HfNbInC (P-3m1)

The starting structure is a calculated one, made by putting other elements into a structure from the Materials Project or the Crystallography Open Database and relaxing it with the learned potential PET-OMat.

How was it computed?
Our DFT code relaxed the cell in r2SCAN, with our DFT code's soft PAW datasets, plane waves to 500 eV, Gaussian smearing of 0.1 eV. That geometry also served for the hybrid HSE06 (our DFT code). A copy was also relaxed with PBEsol (our DFT code).

Computing times, on virtual CPUs of a shared AMD EPYC server
Method | k-points | One run
r2SCAN (our DFT code) | 14×14×3 | 55 s on 1 CPU
r2SCAN (VASP) | 14×14×3 | not given
PBEsol (our DFT code) | 14×14×3 | 44 s on 1 CPU
HSE06 (our DFT code) | 13×13×3 | 38 s on 12 CPUs
HSE12s (our DFT code) | 13×13×3 | 92 s on 12 CPUs
One run is the wall time to compute the 8-atom cell from scratch, at fixed geometry with those k-points, plus any analysis of its bands, orbitals and charges, which differs between methods.

The formation energy's elemental references include diamond-cubic C. HSE06 tends to make a metal's bands too wide and its moments too large, so a GGA is often nearer to measurement. The density of states is a broadened average over interpolated bands, and can be 20% or more from the value at the Fermi level itself.

Where are the atoms?
The crystal is trigonal (P-3m1). Its primitive cell in POSCAR format:
HfNbInC
1.0
1.6233 -2.8117 0
1.6233 2.8117 0
0 0 14.6077
C Nb In Hf
2 2 2 2
Direct
0 0 0
0 0 0.5
0.6667 0.3333 0.42
0.3333 0.6667 0.58
0.6667 0.3333 0.7443
0.3333 0.6667 0.2557
0.6667 0.3333 0.0849
0.3333 0.6667 0.9151

What does the calculation predict?
Property | r2SCAN | HSE06 | PBEsol
Formation energy (eV/atom) | −0.696 | n/a | −0.643
Volume per atom (Å³) | 16.67 | n/a | 16.31
Bulk modulus (GPa) | n/a | n/a | 156
Density of states at E_F (states/eV per atom) | 0.28 | 0.20 | 0.29
Shear modulus (GPa) | n/a | n/a | 106

It has no band gap in r2SCAN, and the states at the Fermi level are mainly Nb d and Hf d. It has none in HSE06 or HSE12s either. The machine-learned potential SevenNet-0 disagrees on the shear modulus, giving 44 GPa.

What is known of its stability?
At 0 K, PBEsol finds no imaginary vibration at the zone centre.